Relaxed structures: Cu2Sn2PBi3

In Cu2Sn2PBi3, every Sn atom was replaced by Si, Ge or Pb. Each began in the structure of Cu2Sn2PBi3, and the atoms and the lattice relaxed within its symmetry.

Cu2Sn2PBi3 (C2), relaxed in r2SCAN (VASP):
{"group": "C2", "cell": {"a": 12.684, "b": 6.547, "c": 5.867, "beta": 108.94}, "sites": [["Bi", "2a", 0, 0.7649, 0], ["Bi", "4c", 0.2364, 0.708, 0.8228], ["Cu", "4c", 0.1067, 0.0371, 0.8038], ["P", "2b", 0, 0.2211, 0.5], ["Sn", "4c", 0.127, 0.4713, 0.3805]]}

Cu2Sn2PBi3 (C2), relaxed in PBEsol (VASP):
{"group": "C2", "cell": {"a": 12.491, "b": 6.517, "c": 5.806, "beta": 107.93}, "sites": [["Bi", "2a", 0, 0.7687, 0], ["Bi", "4c", 0.2348, 0.702, 0.8274], ["Cu", "4c", 0.1085, 0.0395, 0.8], ["P", "2b", 0, 0.2212, 0.5], ["Sn", "4c", 0.1284, 0.4729, 0.3768]]}

Cu2Si2PBi3 (C2), relaxed in PBEsol (VASP):
{"group": "C2", "cell": {"a": 11.832, "b": 6.315, "c": 5.566, "beta": 108.37}, "sites": [["Bi", "2a", 0, 0.7301, 0], ["Bi", "4c", 0.239, 0.708, 0.7926], ["Cu", "4c", 0.0989, 0.0401, 0.8123], ["P", "2b", 0, 0.2517, 0.5], ["Si", "4c", 0.1254, 0.4704, 0.3854]]}

Cu2Ge2PBi3 (C2), relaxed in PBEsol (VASP):
{"group": "C2", "cell": {"a": 12.166, "b": 6.337, "c": 5.603, "beta": 108.36}, "sites": [["Bi", "2a", 0, 0.7381, 0], ["Bi", "4c", 0.2374, 0.7096, 0.8047], ["Cu", "4c", 0.1006, 0.0402, 0.8133], ["Ge", "4c", 0.1262, 0.4697, 0.3844], ["P", "2b", 0, 0.2413, 0.5]]}

Cu2Pb2PBi3 (C2), relaxed in PBEsol (VASP):
{"group": "C2", "cell": {"a": 12.913, "b": 6.491, "c": 5.843, "beta": 107.04}, "sites": [["Bi", "2a", 0, 0.7717, 0], ["Bi", "4c", 0.2313, 0.7044, 0.8525], ["Cu", "4c", 0.1071, 0.0453, 0.806], ["P", "2b", 0, 0.206, 0.5], ["Pb", "4c", 0.1312, 0.4708, 0.3819]]}

Cu2Ge2PBi3 (C2), held on the lattice of Cu2Sn2PBi3, relaxed in r2SCAN (VASP):
{"group": "C2", "cell": {"a": 12.699, "b": 6.55, "c": 5.856, "beta": 108.88}, "sites": [["Bi", "2a", 0, 0.7375, 0], ["Bi", "4c", 0.2386, 0.7135, 0.7964], ["Cu", "4c", 0.1022, 0.0392, 0.8093], ["Ge", "4c", 0.1228, 0.4675, 0.3857], ["P", "2b", 0, 0.2406, 0.5]]}

Cu2Ge2PBi3 (C2), held on the lattice of Cu2Sn2PBi3, relaxed in PBEsol (VASP):
{"group": "C2", "cell": {"a": 12.532, "b": 6.519, "c": 5.792, "beta": 107.97}, "sites": [["Bi", "2a", 0, 0.738, 0], ["Bi", "4c", 0.2376, 0.7116, 0.802], ["Cu", "4c", 0.1021, 0.0414, 0.8104], ["Ge", "4c", 0.1237, 0.4684, 0.3857], ["P", "2b", 0, 0.2378, 0.5]]}
